Relaxed structures: Zn6Se3TeS2

In Zn6Se3TeS2, one Se atom in 6 (site 1 of 2) was replaced by N or P. All runs used one cell of 24 atoms, in which the atoms and the lattice relaxed.

Zn6Se3TeS2 (P2), relaxed in r2SCAN:
{"group": "P2", "cell": {"a": 6.924, "b": 3.921, "c": 9.052, "beta": 90.1}, "sites": [["S", "2e", 0.2461, 0.2439, 0.6611], ["Se", "1a", 0, 0.5148, 0], ["Se", "2e", 0.2449, 0.7564, 0.3406], ["Te", "1c", 0.5, 0.9887, 0], ["Zn", "1b", 0, 0.4656, 0.5], ["Zn", "1d", 0.5, 0.0307, 0.5], ["Zn", "2e", 0.2385, 0.2622, 0.1701], ["Zn", "2e", 0.2404, 0.7377, 0.8143]]}

Zn6Se3TeS2 (P2), relaxed in r2SCAN+D3(BJ)-ATM:
{"group": "P2", "cell": {"a": 6.89, "b": 3.903, "c": 9.017, "beta": 90.09}, "sites": [["S", "2e", 0.2461, 0.2439, 0.6612], ["Se", "1a", 0, 0.5151, 0], ["Se", "2e", 0.245, 0.7563, 0.3409], ["Te", "1c", 0.5, 0.9884, 0], ["Zn", "1b", 0, 0.4646, 0.5], ["Zn", "1d", 0.5, 0.0318, 0.5], ["Zn", "2e", 0.2384, 0.2619, 0.1702], ["Zn", "2e", 0.2403, 0.738, 0.8143]]}

N substituting for Se (site 1 of 2) in Zn6Se3TeS2 (P2), 1 in 6, relaxed in r2SCAN:
24
Lattice="0 -7.5953 0 6.8427 -3.7977 -0.0078 -0.0098 3.7977 8.9553" pbc="T T T"
Te 3.429 -7.548 0.009
N 0 -5.745 0
Se 0 -1.942 0
Zn 5.591 -8.639 1.214
Zn 1.214 -6.572 1.356
Zn 5.201 -4.792 1.596
Zn 1.649 -2.801 1.74
Se 5.213 -6.771 2.986
S 1.675 -4.783 3.012
Se 5.138 -2.8 3.03
S 1.628 -0.835 2.967
Zn 6.833 -5.549 4.429
Zn 0 -5.549 4.519
Zn 3.416 -3.959 4.474
Zn 3.416 -0.104 4.474
S 5.157 -4.783 5.936
Se 1.695 -2.8 5.917
S 5.205 -0.835 5.981
Se 1.62 0.825 5.962
Zn 5.184 -2.801 7.207
Zn 1.632 -4.792 7.352
Zn 5.619 -6.572 7.592
Zn 1.242 -1.044 7.733
Te 3.404 0.048 8.938

N substituting for Se (site 1 of 2) in Zn6Se3TeS2 (P2), 1 in 6, relaxed in PBEsol:
24
Lattice="0 -7.522 0 6.8076 -3.761 -0.0099 -0.0126 3.761 8.8475" pbc="T T T"
Te 3.41 -7.453 0.018
N 0 -5.695 0
Se 0 -1.926 0
Zn 5.561 -8.544 1.187
Zn 1.191 -6.527 1.348
Zn 5.167 -4.74 1.576
Zn 1.637 -2.781 1.721
Se 5.193 -6.72 2.946
S 1.617 -0.817 2.925
S 1.67 -4.748 2.977
Se 5.094 -2.756 2.998
Zn 6.797 -5.487 4.371
Zn 3.397 -3.944 4.419
Zn 3.397 -0.119 4.419
Zn -0.002 -5.487 4.466
Se 1.701 -2.756 5.839
S 5.125 -4.748 5.86
S 5.178 -0.817 5.912
Se 1.602 0.802 5.892
Zn 5.158 -2.781 7.117
Zn 1.628 -4.74 7.262
Zn 5.604 -6.527 7.49
Zn 1.234 -1.022 7.651
Te 3.385 0.069 8.819

N substituting for Se (site 1 of 2) in Zn6Se3TeS2 (P2), 1 in 6, relaxed in r2SCAN+D3(BJ)-ATM:
24
Lattice="0 -7.5591 0 6.8097 -3.7796 -0.0081 -0.0103 3.7796 8.9223" pbc="T T T"
Te 3.412 -7.51 0.013
N 0 -5.72 0
Se 0 -1.931 0
Zn 5.564 -8.594 1.209
Zn 1.208 -6.547 1.353
Zn 5.175 -4.765 1.591
Zn 1.641 -2.79 1.731
Se 5.189 -6.739 2.975
S 1.67 -4.764 2.998
Se 5.107 -2.781 3.021
S 1.621 -0.83 2.954
Zn 6.8 -5.521 4.413
Zn 0 -5.521 4.501
Zn 3.4 -3.947 4.457
Zn 3.4 -0.109 4.457
S 5.13 -4.764 5.916
Se 1.693 -2.781 5.893
Se 1.611 0.82 5.939
S 5.179 -0.83 5.96
Zn 5.159 -2.79 7.183
Zn 1.624 -4.765 7.323
Zn 5.591 -6.547 7.562
Zn 1.235 -1.035 7.705
Te 3.387 0.05 8.902

P substituting for Se (site 1 of 2) in Zn6Se3TeS2 (P2), 1 in 6, relaxed in r2SCAN:
24
Lattice="0 -7.6817 0 6.9042 -3.8408 -0.0032 -0.0037 3.8408 9.1357" pbc="T T T"
Te 3.456 -7.638 -0.001
P 0 -5.816 0
Se 0 -1.973 0
Zn 5.43 -8.653 1.495
Zn 1.47 -6.707 1.628
Zn 5.279 -4.812 1.587
Zn 1.651 -2.865 1.735
Se 5.214 -6.757 3.102
S 1.705 -4.808 3.106
Se 5.187 -2.873 3.122
S 1.688 -0.926 3.085
Zn -0.001 -5.626 4.576
Zn 3.45 -3.98 4.566
Zn -0.002 -1.785 4.559
Zn 3.45 -0.126 4.566
S 5.196 -4.808 6.027
Se 1.713 -2.873 6.011
S 5.213 -0.926 6.048
Se 1.687 0.925 6.031
Zn 5.25 -2.865 7.397
Zn 5.43 -6.707 7.505
Zn 1.621 -4.812 7.545
Zn 1.471 -0.971 7.637
Te 3.444 0.044 9.133

P substituting for Se (site 1 of 2) in Zn6Se3TeS2 (P2), 1 in 6, relaxed in PBEsol:
24
Lattice="0 -7.6125 0 6.8656 -3.8063 -0.0051 -0.0063 3.8063 9.0315" pbc="T T T"
Te 3.435 -7.553 0.006
P 0 -5.774 0
Se 0 -1.967 0
Zn 5.402 -8.567 1.473
Zn 1.457 -6.654 1.618
Zn 5.253 -4.762 1.562
Zn 1.637 -2.845 1.717
Se 5.181 -6.695 3.069
S 1.696 -4.769 3.071
Se 5.152 -2.843 3.087
S 1.679 -0.919 3.053
Zn -0.003 -5.566 4.523
Zn 3.43 -3.96 4.513
Zn -0.003 -1.759 4.509
Zn 3.43 -0.141 4.513
Se 1.708 -2.843 5.939
S 5.164 -4.769 5.955
S 5.18 -0.919 5.974
Se 1.678 0.917 5.957
Zn 5.222 -2.845 7.309
Zn 5.403 -6.654 7.409
Zn 1.606 -4.762 7.465
Zn 1.458 -0.955 7.554
Te 3.424 0.06 9.02

P substituting for Se (site 1 of 2) in Zn6Se3TeS2 (P2), 1 in 6, relaxed in r2SCAN+D3(BJ)-ATM:
24
Lattice="0 -7.6444 0 6.8711 -3.8222 -0.0036 -0.0042 3.8222 9.1017" pbc="T T T"
Te 3.44 -7.6 0.002
P 0 -5.789 0
Se 0 -1.964 0
Zn 5.404 -8.609 1.49
Zn 1.464 -6.677 1.621
Zn 5.255 -4.786 1.581
Zn 1.641 -2.853 1.727
Se 5.187 -6.723 3.091
S 1.698 -4.786 3.093
Se 5.159 -2.857 3.111
S 1.681 -0.922 3.072
Zn 3.433 -3.966 4.549
Zn -0.003 -1.773 4.543
Zn 3.433 -0.131 4.549
Zn -0.002 -5.596 4.559
S 5.169 -4.786 6.005
Se 1.708 -2.857 5.987
S 5.186 -0.922 6.026
Se 1.68 0.922 6.007
Zn 5.226 -2.853 7.372
Zn 5.403 -6.677 7.477
Zn 1.612 -4.786 7.517
Zn 1.463 -0.964 7.608
Te 3.427 0.045 9.097
